PdNiAu6 (I4/mmm)

The starting structure is a calculated one from the Alexandria database (agm005811752).

How was it computed?
We optimised the atoms and lattice with plane-wave r2SCAN in VASP, keeping the symmetry. We then ran AM05 (VASP) on the result. For comparison we relaxed it with PBEsol (Quantum ESPRESSO) and the machine-learned potential PET-OMat-S.

Computing times, on virtual CPUs of a shared Intel Xeon server
Method | k-points | One run
r2SCAN (VASP) | 9×9×9 | not given
r2SCAN (GPAW) | 9×9×9 | 16 min on 8 CPUs
PBEsol (Quantum ESPRESSO) | 9×9×9 | not given
AM05 (VASP) | 9×9×9 | not given
PET-OMat-S | n/a | under 1 s on 1 CPU
One run is the wall time to compute the 8-atom cell from scratch, at fixed geometry with those k-points, plus any analysis of its bands, orbitals and charges, which differs between methods.

The properties listed below are for a state with no moment on Ni. The density of states is a broadened average over interpolated bands, and can be 20% or more from the value at the Fermi level itself.

What does the calculation predict?
Property | r2SCAN | PBEsol | PET-OMat-S | AM05
Formation energy (eV/atom) | 0.009 | 0.006 | −0.012 | n/a
Volume per atom (Å³) | 16.38 | 15.86 | 16.71 | n/a
Bulk modulus (GPa) | n/a | n/a | 144 | n/a
Density of states at E_F (states/eV per atom) | 0.44 | 0.50 | n/a | 0.51

It has no band gap in r2SCAN, and the states at the Fermi level are mainly Ni d and Au d.

What is known of its stability?
At 0 K, PET-OMat-S finds no imaginary vibration in a supercell of 32 atoms.

Where are the atoms?
The crystal is tetragonal (I4/mmm). Its primitive cell in POSCAR format:
PdNiAu6
1.0
0 -4.1008 0
-4.1008 0 0
2.0504 -2.0504 -7.7921
Ni Pd Au
1 1 6
Direct
0 0 0
0.5 0.5 0
0.2506 0.7494 0.4989
0.7494 0.2506 0.5011
0.6165 0.8835 0.7669
0.3835 0.1165 0.2331
0.1165 0.3835 0.7669
0.8835 0.6165 0.2331